Relaxed structures from a DFT study of Ga on Si's site in Si2CN4 (Aea2)

They can include metastable forms and reference structures, such as a clean host or a free molecule. Learned potentials proposed many of the starting structures, and made any amorphous part.

A periodic cell (12 C, 48 N and 24 Si atoms), relaxed in DD-RSH-CAM:
84
Lattice="10.9346 0 0 5.4673 -6.963 -7.2743 5.4673 6.963 -7.2743" pbc="T T T"
C 10.933 0.004 -14.333
C 16.411 -0.006 -14.339
N 13.882 -1.176 -11.882
N 19.3 -1.187 -11.866
C 13.674 -0.003 -11.91
C 19.138 -0.006 -11.907
N 13.465 1.17 -11.899
N 18.975 1.175 -11.907
Si 7.673 -4.159 -9.682
Si 13.139 -4.151 -9.682
Si 10.404 -2.821 -9.679
Si 15.877 -2.827 -9.681
Si 11.469 2.814 -9.68
Si 16.937 2.805 -9.676
Si 8.732 4.135 -9.675
Si 14.208 4.14 -9.679
N 10.726 -1.176 -9.462
N 16.221 -1.189 -9.473
C 10.938 -0.004 -9.484
C 16.404 -0.011 -9.485
N 11.149 1.17 -9.464
N 16.592 1.165 -9.459
N 11.637 -3.763 -8.922
N 17.105 -3.771 -8.924
N 8.902 -3.214 -8.924
N 14.377 -3.219 -8.918
N 7.507 3.183 -8.922
N 12.972 3.204 -8.924
N 10.238 3.752 -8.921
N 15.712 3.756 -8.92
Si 5.997 -4.144 -7.255
Si 11.468 -4.149 -7.255
Si 8.733 -2.822 -7.259
Si 14.196 -2.813 -7.257
Si 7.671 2.812 -7.252
Si 13.143 2.821 -7.257
Si 10.405 4.139 -7.254
Si 15.875 4.148 -7.253
N 13.842 -1.174 -7.07
C 8.201 -0.004 -7.054
C 13.673 0.006 -7.07
N 5.649 -5.782 -7.027
N 11.141 -5.793 -7.04
N 8.404 -1.179 -7.047
N 7.997 1.17 -7.02
N 13.503 1.186 -7.031
N 10.746 5.782 -7.049
N 16.215 5.79 -7.049
N 7.5 -3.758 -6.498
N 12.971 -3.761 -6.497
N 10.233 -3.213 -6.495
N 15.703 -3.192 -6.499
N 6.17 3.21 -6.493
N 11.638 3.196 -6.497
N 8.903 3.752 -6.495
N 14.369 3.768 -6.498
Si 13.147 -4.15 -4.832
Si 7.669 -4.149 -4.833
Si 4.934 -2.814 -4.827
Si 10.409 -2.834 -4.828
Si 5.999 2.819 -4.829
Si 11.466 2.803 -4.832
Si 8.737 4.141 -4.829
Si 14.196 4.143 -4.829
N 5.27 -1.175 -4.596
N 10.755 -1.194 -4.611
C 5.462 0.002 -4.634
C 10.942 -0.017 -4.64
N 5.652 1.178 -4.629
N 11.129 1.16 -4.628
N 6.167 -3.761 -4.073
N 11.64 -3.78 -4.071
N 3.433 -3.202 -4.068
N 8.905 -3.219 -4.069
N 7.502 3.203 -4.072
N 12.971 3.189 -4.075
N 10.235 3.742 -4.07
N 4.767 3.761 -4.072
N 2.914 -1.195 -2.167
N 8.419 -1.179 -2.19
C 2.734 -0.016 -2.203
C 8.202 -0.007 -2.217
N 2.548 1.163 -2.193
N 7.985 1.165 -2.203

A periodic cell (12 C, 1 Ga, 48 N and 23 Si atoms, charge -2, atomic moments summing to 0.7 μB), relaxed in r2SCAN:
84
Lattice="10.9346 0 0 5.4673 -6.963 -7.2743 5.4673 6.963 -7.2743" pbc="T T T"
C 16.369 0.041 -14.35
C 10.882 -0.123 -14.229
N 13.841 -1.159 -11.871
C 13.661 0.034 -11.824
N 18.815 1.097 -11.765
N 13.477 1.221 -11.715
N 18.951 -1.191 -11.617
C 18.409 -0.025 -11.267
C 17.221 -0.092 -10.183
N 16.787 -1.279 -9.874
Si 16.011 -2.738 -9.784
Si 16.955 2.684 -9.761
Si 7.678 -4.171 -9.742
Si 13.212 -4.057 -9.7
Si 10.409 -2.771 -9.703
N 16.769 1.029 -9.688
Si 11.47 2.884 -9.699
Si 8.685 4.099 -9.688
Si 14.257 4.167 -9.694
C 10.928 0.057 -9.451
N 10.728 -1.132 -9.414
N 11.132 1.246 -9.417
N 17.078 -3.891 -9.103
N 11.674 -3.713 -8.96
N 8.914 -3.211 -8.964
N 14.427 -3.039 -8.982
N 7.49 3.134 -8.924
N 12.97 3.29 -8.946
N 15.714 3.627 -8.941
N 10.223 3.807 -8.947
Ga 5.932 -4.202 -7.271
Si 11.511 -4.104 -7.286
Si 8.751 -2.865 -7.279
Si 14.208 -2.725 -7.275
Si 7.648 2.773 -7.26
Si 13.13 2.913 -7.271
Si 15.892 4.077 -7.28
Si 10.363 4.175 -7.278
N 11.082 -5.731 -7.074
N 13.622 -1.127 -7.062
C 13.59 0.079 -7.077
N 5.525 5.628 -7.061
N 8.359 -1.225 -7.042
C 8.226 -0.03 -7.042
N 8.118 1.172 -6.971
N 13.536 1.287 -7.031
N 10.71 5.813 -7.032
N 5.334 -5.905 -6.782
N 7.63 -3.844 -6.489
N 13.034 -3.809 -6.54
N 10.302 -3.127 -6.547
N 15.683 -2.936 -6.483
N 6.118 3.053 -6.503
N 11.602 3.232 -6.539
N 8.842 3.805 -6.546
N 14.336 3.902 -6.519
Si 10.412 -2.796 -4.86
Si 11.469 2.838 -4.868
Si 8.723 4.171 -4.87
Si 13.126 -4.237 -4.837
Si 7.677 -4.116 -4.833
Si 4.888 -2.766 -4.818
Si 5.967 2.848 -4.806
Si 14.133 4.272 -4.82
C 10.928 0.018 -4.654
N 11.137 1.2 -4.668
N 10.715 -1.163 -4.586
N 5.176 -1.134 -4.379
C 5.376 0.054 -4.435
N 5.566 1.248 -4.407
N 13.017 3.124 -4.161
N 10.212 3.752 -4.156
N 6.156 -3.711 -4.095
N 11.625 -3.722 -4.121
N 3.41 -3.261 -4.067
N 8.899 -3.14 -4.094
N 7.502 3.227 -4.101
N 4.769 3.901 -4.119
N 2.81 -1.24 -2.183
C 2.727 -0.037 -2.227
C 8.328 0.064 -2.179
N 2.653 1.165 -2.218
N 8.124 1.257 -2.178
N 8.534 -1.129 -2.134
